Relaxed structures: ScNbN2O

In ScNbN2O, a fraction x of the Nb atoms was replaced by Ta. Every composition used one cell of 10 atoms with 2 of these sites, and the atoms and the lattice relaxed.

ScNbN2O (Cmmm), relaxed in r2SCAN (VASP):
{"group": "Cmmm", "cell": {"a": 5.49, "b": 10.608, "c": 5.613}, "sites": [["N", "8m", 0.25, 0.25, 0.267], ["Nb", "4j", 0, 0.1817, 0.5], ["O", "2b", 0, 0.5, 0], ["O", "2d", 0, 0, 0.5], ["Sc", "4i", 0, 0.3239, 0]]}

Sc2TaNbN4O2 (Amm2), relaxed in PBE (VASP):
{"group": "Amm2", "cell": {"a": 5.646, "b": 5.521, "c": 10.616}, "sites": [["N", "8f", 0.2665, 0.2495, 0.0002], ["Nb", "2b", 0.5, 0, 0.9323], ["O", "2a", 0, 0, 0.2501], ["O", "2b", 0.5, 0, 0.7494], ["Sc", "2a", 0, 0, 0.0735], ["Sc", "2a", 0, 0, 0.4264], ["Ta", "2b", 0.5, 0, 0.5676]]}

ScTaN2O (Cmmm), relaxed in PBE (VASP):
{"group": "Cmmm", "cell": {"a": 5.534, "b": 10.592, "c": 5.658}, "sites": [["N", "8m", 0.25, 0.25, 0.2664], ["O", "2b", 0, 0.5, 0], ["O", "2d", 0, 0, 0.5], ["Sc", "4i", 0, 0.3231, 0], ["Ta", "4j", 0, 0.1827, 0.5]]}
